Relaxed structures: BaTiO3

Superlattices of BaTiO3 and PbTiO3 were built with (010) interfaces. Each has n planes of Ba and then n of Pb, and n was varied. Each stands free: its atoms and lattice relaxed, so the two kinds of layer share one in-plane lattice. The two pure crystals are given unstrained, in the same structure.

BaPbTi2O6 (Pmm2), 1 + 1 superlattice, unstable to distortion according to a learned potential, relaxed in PBEsol (GPAW):
{"group": "Pmm2", "cell": {"a": 3.932, "b": 5.629, "c": 5.674}, "sites": [["Ba", "1b", 0, 0.5, 0.4986], ["O", "1a", 0, 0, 0.5288], ["O", "1b", 0, 0.5, 0.0115], ["O", "2h", 0.5, 0.2496, 0.2673], ["O", "2h", 0.5, 0.25, 0.7694], ["Pb", "1a", 0, 0, 0.9599], ["Ti", "1c", 0.5, 0, 0.4768], ["Ti", "1d", 0.5, 0.5, 0.9912]]}

BaPbTi2O6 (Pmc21), 2 + 2 superlattice, relaxed in PBEsol (GPAW):
{"group": "Pmc2_1", "cell": {"a": 3.933, "b": 11.251, "c": 5.677}, "sites": [["Ba", "2a", 0, 0.3744, 0.0015], ["O", "2a", 0, 0.1234, 0.9717], ["O", "2a", 0, 0.3734, 0.4869], ["O", "2b", 0.5, 0.0043, 0.7256], ["O", "2b", 0.5, 0.2474, 0.2334], ["O", "2b", 0.5, 0.2495, 0.7324], ["O", "2b", 0.5, 0.4976, 0.734], ["Pb", "2a", 0, 0.1245, 0.5421], ["Ti", "2b", 0.5, 0.1229, 0.0219], ["Ti", "2b", 0.5, 0.3731, 0.5101]]}
